Relaxed structures: Hf6FeSe2

One point defect at a time was put into Hf6FeSe2: Se vacancy; Hf vacancy (14-fold site). The perfect cell has 27 atoms. Its lattice was held, and the atoms relaxed.

Hf6FeSe2 (P31m), relaxed in r2SCAN:
{"group": "P31m", "cell": {"a": 7.477, "c": 3.46}, "sites": [["Fe", "1a", 0, 0, 0.9998], ["Hf", "3c", 0, 0.4102, 0], ["Hf", "3c", 0, 0.7541, 0.5001], ["Se", "2b", "1/3", "2/3", 0.5]]}

Hf6FeSe2 (P31m), relaxed in PBEsol:
{"group": "P31m", "cell": {"a": 7.426, "c": 3.426}, "sites": [["Fe", "1a", 0, 0, 0.0003], ["Hf", "3c", 0, 0.2469, 0.4999], ["Hf", "3c", 0, 0.5903, 0], ["Se", "2b", "1/3", "2/3", 0.4999]]}

A neutral Se vacancy in Hf6FeSe2 (P31m), 27-atom cell, relaxed in r2SCAN:
{"group": "R3", "cell": {"a": 12.951, "c": 10.38}, "sites": [["Fe", "9b", 0.0001, 0.6658, 0.6665], ["Hf", "9b", 0.0809, 0.8316, 0.8354], ["Hf", "9b", 0.0811, 0.8307, 0.1669], ["Hf", "9b", 0.0813, 0.8311, 0.4978], ["Hf", "9b", 0.1936, 0.0594, 0.6662], ["Hf", "9b", 0.1947, 0.4659, 0.997], ["Hf", "9b", 0.1955, 0.466, 0.6702], ["Se", "3a", 0, 0, 0.4914], ["Se", "3a", 0, 0, 0.8419], ["Se", "9b", 0, 0.3352, 0.1666]]}

A neutral Se vacancy in Hf6FeSe2 (P31m), 27-atom cell, relaxed in PBEsol:
{"group": "R3", "cell": {"a": 12.863, "c": 10.279}, "sites": [["Fe", "9b", 0.0018, 0.6683, 0.3332], ["Hf", "9b", 0.0809, 0.8327, 0.5004], ["Hf", "9b", 0.0813, 0.8314, 0.8318], ["Hf", "9b", 0.0815, 0.8321, 0.1678], ["Hf", "9b", 0.194, 0.0597, 0.9995], ["Hf", "9b", 0.1943, 0.4651, 0.3327], ["Hf", "9b", 0.1954, 0.4658, 0.0013], ["Se", "3a", 0, 0, 0.1741], ["Se", "3a", 0, 0, 0.8254], ["Se", "9b", 0.0014, 0.3334, 0.8333]]}
